Relaxed structures: TaRhSi

Films of TaRhSi were cut with (001) or (100) faces. Each has the bulk's composition, and bare surfaces. The in-plane lattice was held at the bulk's, and all atoms relaxed.

TaRhSi (Pnma), relaxed in r2SCAN:
{"group": "Pnma", "cell": {"a": 6.377, "b": 3.738, "c": 7.292}, "sites": [["Rh", "4c", 0.1443, 0.25, 0.436], ["Si", "4c", 0.2321, 0.75, 0.6245], ["Ta", "4c", 0.0254, 0.25, 0.8271]]}

TaRhSi (Pnma), relaxed in PBEsol:
{"group": "Pnma", "cell": {"a": 6.344, "b": 3.733, "c": 7.266}, "sites": [["Rh", "4c", 0.1445, 0.25, 0.4367], ["Si", "4c", 0.2327, 0.75, 0.6246], ["Ta", "4c", 0.0257, 0.25, 0.8265]]}

TaRhSi (Pnma), relaxed in r2SCAN+D3(BJ):
{"group": "Pnma", "cell": {"a": 6.349, "b": 3.721, "c": 7.264}, "sites": [["Rh", "4c", 0.1444, 0.25, 0.4361], ["Si", "4c", 0.2323, 0.75, 0.6246], ["Ta", "4c", 0.0255, 0.25, 0.8271]]}

The (001) surface of TaRhSi (Pnma), 10.9 Å film, relaxed in r2SCAN:
18
Lattice="6.3772 0 0 0 3.7381 0 0 0 22.7883" pbc="T T F"
Ta 0.119 0.935 6.718
Si 4.63 2.804 6.765
Rh 2.177 2.804 7.289
Rh 4.13 0.935 8.213
Si 1.787 0.935 8.677
Ta 6.204 2.804 9
Ta 3.042 2.804 10.172
Si 4.898 0.935 10.474
Rh 0.914 0.935 10.913
Rh 5.463 2.804 11.876
Si 1.479 2.804 12.314
Ta 3.335 0.935 12.616
Ta 0.173 0.935 13.788
Si 4.59 2.804 14.111
Rh 2.247 2.804 14.575
Rh 4.2 0.935 15.5
Si 1.747 0.935 16.024
Ta 6.259 2.804 16.071

The (001) surface of TaRhSi (Pnma), 10.9 Å film, relaxed in PBEsol:
18
Lattice="6.3437 0 0 0 3.7332 0 0 0 22.7883" pbc="T T F"
Ta 0.13 0.933 6.739
Si 4.592 2.8 6.764
Rh 2.16 2.8 7.308
Rh 4.114 0.933 8.216
Si 1.781 0.933 8.698
Ta 6.17 2.8 9.005
Ta 3.026 2.8 10.176
Si 4.872 0.933 10.473
Rh 0.912 0.933 10.921
Rh 5.431 2.8 11.867
Si 1.472 2.8 12.315
Ta 3.317 0.933 12.613
Ta 0.174 0.933 13.783
Si 4.563 2.8 14.09
Rh 2.23 2.8 14.573
Rh 4.184 0.933 15.48
Si 1.751 0.933 16.024
Ta 6.213 2.8 16.049

The (001) surface of TaRhSi (Pnma), 10.9 Å film, relaxed in r2SCAN+D3(BJ):
18
Lattice="6.3485 0 0 0 3.7219 0 0 0 22.7883" pbc="T T F"
Ta 0.135 0.93 6.712
Si 4.613 2.791 6.762
Rh 2.167 2.791 7.287
Rh 4.116 0.93 8.22
Si 1.779 0.93 8.685
Ta 6.174 2.791 9.006
Ta 3.027 2.791 10.176
Si 4.875 0.93 10.475
Rh 0.911 0.93 10.914
Rh 5.438 2.791 11.874
Si 1.473 2.791 12.314
Ta 3.322 0.93 12.613
Ta 0.174 0.93 13.782
Si 4.569 2.791 14.103
Rh 2.233 2.791 14.568
Rh 4.181 0.93 15.501
Si 1.736 0.93 16.026
Ta 6.214 2.791 16.076

The (100) surface of TaRhSi (Pnma), 9.5 Å film, relaxed in r2SCAN:
18
Lattice="3.7381 0 0 0 7.2921 0 0 0 22.2978" pbc="T T F"
Si 0.935 0.936 6.563
Rh 2.804 6.897 7.071
Ta 2.804 2.418 7.81
Ta 0.935 4.895 8.14
Rh 0.935 0.475 8.926
Si 2.804 6.368 9.408
Si 0.935 2.742 9.654
Rh 2.804 4.127 10.239
Ta 2.804 1.259 10.988
Ta 0.935 6.033 11.31
Rh 0.935 3.166 12.059
Si 2.804 4.55 12.644
Si 0.935 0.924 12.889
Rh 2.804 6.817 13.372
Ta 2.804 2.397 14.158
Ta 0.935 4.874 14.488
Rh 0.935 0.395 15.227
Si 2.804 6.356 15.734

The (100) surface of TaRhSi (Pnma), 9.5 Å film, relaxed in PBEsol:
18
Lattice="3.7332 0 0 0 7.2657 0 0 0 22.2978" pbc="T T F"
Si 0.933 0.934 6.576
Rh 2.8 6.863 7.097
Ta 2.8 2.403 7.832
Ta 0.933 4.88 8.149
Rh 0.933 0.467 8.938
Si 2.8 6.342 9.423
Si 0.933 2.732 9.659
Rh 2.8 4.107 10.244
Ta 2.8 1.259 10.987
Ta 0.933 6.007 11.311
Rh 0.933 3.159 12.053
Si 2.8 4.534 12.639
Si 0.933 0.924 12.875
Rh 2.8 6.799 13.36
Ta 2.8 2.386 14.149
Ta 0.933 4.863 14.466
Rh 0.933 0.402 15.201
Si 2.8 6.332 15.722

The (100) surface of TaRhSi (Pnma), 9.5 Å film, relaxed in r2SCAN+D3(BJ):
18
Lattice="3.7219 0 0 0 7.264 0 0 0 22.2978" pbc="T T F"
Si 0.93 0.937 6.564
Rh 2.791 6.862 7.074
Ta 2.791 2.416 7.811
Ta 0.93 4.874 8.139
Rh 0.93 0.473 8.927
Si 2.791 6.342 9.413
Si 0.93 2.73 9.657
Rh 2.791 4.109 10.241
Ta 2.791 1.253 10.988
Ta 0.93 6.011 11.31
Rh 0.93 3.155 12.057
Si 2.791 4.534 12.641
Si 0.93 0.922 12.885
Rh 2.791 6.791 13.371
Ta 2.791 2.39 14.159
Ta 0.93 4.848 14.487
Rh 0.93 0.402 15.224
Si 2.791 6.327 15.734
